Relaxed structures: Cr5Te8

In Cr5Te8, one Cr atom in 10 (7-fold site) was replaced by Ti, Mn or Fe. All runs used one cell of 26 atoms, in which the atoms and the lattice relaxed.

Cr5Te8 (C2/m), spin-polarized, relaxed in LDA:
{"group": "C2/m", "cell": {"a": 11.199, "b": 7.722, "c": 8.706, "beta": 129.92}, "sites": [["Cr", "2a", 0, 0, 0], ["Cr", "4h", 0, 0.2616, 0.5], ["Cr", "4i", 0.2493, 0.5, 0.9904], ["Te", "4i", 0.0424, 0, 0.3366], ["Te", "4i", 0.0487, 0.5, 0.3322], ["Te", "8j", 0.2064, 0.2557, 0.1685]]}

Ti substituting for Cr (7-fold site) in Cr5Te8 (C2/m), 1 in 10, spin-polarized, relaxed in LDA:
26
Lattice="0 7.6816 0 -5.6511 0 6.6513 5.7564 0 6.6045" pbc="T T T"
Te -1.384 3.841 2.209
Te -1.443 0 2.256
Cr -2.829 2.003 3.366
Cr -2.829 5.679 3.366
Te 1.527 3.841 4.331
Te 1.408 0 4.411
Te 4.322 1.951 5.439
Te 4.322 5.73 5.439
Te -1.31 1.895 5.532
Te -1.31 5.786 5.532
Cr 2.959 0 6.559
Cr 5.681 0 6.611
Cr -2.776 3.841 6.57
Cr 0.127 3.841 6.607
Cr 2.868 3.841 6.639
Ti -2.839 0 6.883
Te 1.495 1.883 7.748
Te 1.495 5.798 7.748
Te -4.376 2.014 7.769
Te -4.376 5.668 7.769
Te -1.36 3.841 8.822
Te -1.12 0 8.897
Cr -2.77 1.8 9.855
Cr -2.77 5.881 9.855
Te 1.41 3.841 11.047
Te 1.543 0 11.089

Mn substituting for Cr (7-fold site) in Cr5Te8 (C2/m), 1 in 10, spin-polarized, relaxed in LDA:
26
Lattice="0 7.7097 0 -5.5569 0 6.6904 5.6497 0 6.6349" pbc="T T T"
Te -1.396 0 2.241
Te -1.288 3.855 2.215
Cr 2.82 1.838 3.319
Cr -2.774 2.016 3.345
Cr -2.774 5.693 3.345
Cr 2.82 5.871 3.319
Te 1.336 0 4.44
Te 1.43 3.855 4.415
Te -1.323 1.877 5.55
Te 4.268 1.969 5.52
Te 4.268 5.74 5.52
Te -1.323 5.833 5.55
Cr 2.877 0 6.584
Cr -2.704 3.855 6.602
Cr 0.038 3.855 6.669
Cr 2.8 3.855 6.713
Mn -2.779 0 6.757
Te 1.419 1.884 7.783
Te -4.171 1.96 7.793
Te -4.171 5.75 7.793
Te 1.419 5.825 7.783
Te -1.249 0 8.895
Te -1.354 3.855 8.915
Te 1.481 0 11.083
Te 1.392 3.855 11.099
Cr 0.092 0 13.321

Fe substituting for Cr (7-fold site) in Cr5Te8 (C2/m), 1 in 10, spin-polarized, relaxed in LDA:
26
Lattice="0 7.6766 0 -5.5127 0 6.698 5.6041 0 6.6423" pbc="T T T"
Te -1.375 0 2.247
Te -1.234 3.838 2.187
Cr 2.787 1.827 3.352
Cr 2.787 5.849 3.352
Te 1.394 3.838 4.436
Te 1.305 0 4.47
Te 4.253 1.963 5.528
Te 4.253 5.714 5.528
Te -1.365 1.828 5.568
Te -1.365 5.849 5.568
Cr 2.876 0 6.598
Cr -2.673 3.838 6.615
Cr -5.504 0 6.697
Fe -2.784 0 6.734
Cr -0.012 3.838 6.676
Cr 2.777 3.838 6.715
Te -4.074 1.903 7.786
Te 1.395 1.874 7.787
Te -4.074 5.774 7.786
Te 1.395 5.802 7.787
Te -1.306 0 8.833
Te -1.35 3.838 8.94
Cr 2.86 2.028 9.972
Cr 2.86 5.649 9.972
Te 1.545 0 11.141
Te 1.376 3.838 11.123
